Relaxed structures: CO2

Hydrostatic pressure was applied to CO2. The atoms and the lattice relaxed at each pressure.

CO2 (P42/mnm), relaxed in LDA (SIESTA):
{"group": "P4_2/mnm", "cell": {"a": 3.901, "c": 4.48}, "sites": [["C", "2a", 0, 0, 0], ["O", "4f", 0.2136, 0.2136, 0]]}

CO2 (P42/mnm), at 2 GPa, relaxed in r2SCAN+D3(BJ) (VASP) (doubtful: two programs disagree under rev-vdW-DF2):
{"group": "P4_2/mnm", "cell": {"a": 3.995, "c": 4.51}, "sites": [["C", "2a", 0, 0, 0], ["O", "4f", 0.2064, 0.2064, 0]]}

CO2 (P42/mnm), at 2 GPa, relaxed in LDA (SIESTA):
{"group": "P4_2/mnm", "cell": {"a": 3.814, "c": 4.376}, "sites": [["C", "2a", 0, 0, 0], ["O", "4f", 0.2182, 0.2182, 0]]}

CO2 (P42/mnm), at 4 GPa, relaxed in HSE06+D3 (VASP):
{"group": "P4_2/mnm", "cell": {"a": 3.974, "c": 4.489}, "sites": [["C", "2a", 0, 0, 0], ["O", "4f", 0.2063, 0.2063, 0]]}

CO2 (P42/mnm), at 4 GPa, relaxed in rev-vdW-DF2 (VASP):
{"group": "P4_2/mnm", "cell": {"a": 3.919, "c": 4.454}, "sites": [["C", "2a", 0, 0, 0], ["O", "4f", 0.2115, 0.2115, 0]]}

CO2 (P42/mnm), at 4 GPa, relaxed in r2SCAN+D3(BJ) (VASP):
{"group": "P4_2/mnm", "cell": {"a": 3.889, "c": 4.436}, "sites": [["C", "2a", 0, 0, 0], ["O", "4f", 0.2118, 0.2118, 0]]}

CO2 (P42/mnm), at 4 GPa, relaxed in LDA (SIESTA):
{"group": "P4_2/mnm", "cell": {"a": 3.76, "c": 4.292}, "sites": [["C", "2a", 0, 0, 0], ["O", "4f", 0.2211, 0.2211, 0]]}

CO2 (P42/mnm), at 8 GPa, relaxed in HSE06+D3 (VASP):
{"group": "P4_2/mnm", "cell": {"a": 3.823, "c": 4.351}, "sites": [["C", "2a", 0, 0, 0], ["O", "4f", 0.2142, 0.2142, 0]]}

CO2 (P42/mnm), at 8 GPa, relaxed in rev-vdW-DF2 (VASP):
{"group": "P4_2/mnm", "cell": {"a": 3.782, "c": 4.335}, "sites": [["C", "2a", 0, 0, 0], ["O", "4f", 0.2189, 0.2189, 0]]}

CO2 (P42/mnm), at 8 GPa, relaxed in r2SCAN+D3(BJ) (VASP):
{"group": "P4_2/mnm", "cell": {"a": 3.764, "c": 4.323}, "sites": [["C", "2a", 0, 0, 0], ["O", "4f", 0.2185, 0.2185, 0]]}

CO2 (P42/mnm), at 8 GPa, relaxed in LDA (SIESTA):
{"group": "P4_2/mnm", "cell": {"a": 3.679, "c": 4.177}, "sites": [["C", "2a", 0, 0, 0], ["O", "4f", 0.2256, 0.2256, 0]]}
